CsNiF4 (P4/n)

The starting structure is that of CsMnF4 (P4/n), with Mn replaced by Ni.

Method
VASP relaxed the atoms and the lattice in PBE+U, with PBE PAW potentials (F, Ni_pv, Cs_sv), a 520 eV cutoff, Gaussian smearing of 0.05 eV, U = 6.2 eV on Ni d and 3×3×4 k-points along the computed cell's own vectors. r2SCAN was run once at that geometry, with no U, from the same starting spins. The spins are collinear and spin–orbit coupling is left out, so no moment has an orbital part. An atom's moment is the part within a sphere round it, so the atoms' moments needn't add up to the cell's. In a test, such moments on V to Ni lay typically 0.2 to 0.4 μB from measured ordered moments. In a test, a search of spin orders like the one below ended with antiparallel spins for three in four known antiferromagnets, and with parallel ones for seven in eight ferromagnets.

Computing times, on virtual CPUs of a shared server
Method | k-points | Work | Runs | Total CPU time
PBE+U (VASP) | 3×3×4 | 1 cell of 24 atoms, relaxed | 16 | 27 h
r2SCAN (VASP) | 3×3×4 | 1 cell of 24 atoms, fixed geometry | 1 | 1.8 h
A total includes any relaxation, mostly from another method's geometry, and further runs for band edges, spin states, other properties or references, whose cells and meshes can differ.

The PBE+U formation energy is against the pure elements, each relaxed by the same method but with no U on Ni. It includes the fitted corrections of Wang et al. (2021) that the Materials Project uses: −0.462 eV for each F and −2.541 eV for each Ni. In a test on known compounds, such values lay typically 0.05 eV per atom from measured enthalpies, and over 0.18 in one case of ten. It doesn't show whether the crystal is stable against other compounds.

Results
Net spin moment of the 24-atom cell: PBE+U gives 4.00 μB, r2SCAN gives 4.00 μB
Formation energy: PBE+U gives −2.354 eV/atom
Volume: PBE+U gives 16.39 Å³ per atom

In PBE+U the state given has parallel spins, and a gap at the computed k-points. Its spins started with sizes of 1 μB on Ni. The crystal was first relaxed from a start with parallel spins, and two other patterns of signs were then tried at that geometry. The first state is the one given. The nearest other had antiparallel spins that don't cancel, with a net moment of 2.00 μB for this cell, and lay 16 meV per atom of Ni above it. An order that wasn't tried may lie lower. The same was done from high starting moments on Ni, which ended 2 meV per atom higher, with up to 2.3 μB on Ni. The relaxation kept the symmetry of the atoms and their starting spins. Any distortions of under 0.02 Å were then averaged out.

Structure
The crystal is tetragonal (P4/n). Its 24-atom cell in JSON:
{"lattice_angstrom": [[7.8506, 0.0, 0.0], [0.0, 7.8506, 0.0], [0.0, 0.0, 6.381]], "species": ["F", "F", "F", "F", "F", "F", "F", "F", "F", "F", "F", "F", "F", "F", "F", "F", "Ni", "Ni", "Ni", "Ni", "Cs", "Cs", "Cs", "Cs"], "fractional": [[0.517, 0.7466, 0.9479], [0.7159, 0.7733, 0.2794], [0.017, 0.2466, 0.0521], [0.7733, 0.2841, 0.7206], [0.7534, 0.017, 0.9479], [0.2841, 0.2267, 0.2794], [0.7267, 0.2159, 0.2794], [0.983, 0.7534, 0.0521], [0.483, 0.2534, 0.9479], [0.2466, 0.983, 0.9479], [0.7841, 0.7267, 0.7206], [0.2267, 0.7159, 0.7206], [0.2733, 0.7841, 0.2794], [0.7466, 0.483, 0.0521], [0.2534, 0.517, 0.0521], [0.2159, 0.2733, 0.7206], [0.75, 0.25, 0.0], [0.25, 0.75, 0.0], [0.25, 0.25, 0.0], [0.75, 0.75, 0.0], [0.5, 0.0, 0.5592], [0.5, 0.5, 0.5], [0.0, 0.5, 0.4408], [0.0, 0.0, 0.5]]}

Spin moments in μB, in the same order of atoms:
PBE+U: −0.02 −0.06 −0.02 −0.06 −0.02 −0.06 −0.06 −0.02 −0.02 −0.02 −0.06 −0.06 −0.06 −0.02 −0.02 −0.06 1.18 1.18 1.18 1.18 0.00 0.00 0.00 0.00
r2SCAN: 0.02 −0.03 0.02 −0.03 0.02 −0.03 −0.03 0.02 0.02 0.02 −0.03 −0.03 −0.03 0.02 0.02 −0.03 1.01 1.01 1.01 1.01 0.00 0.00 0.00 0.00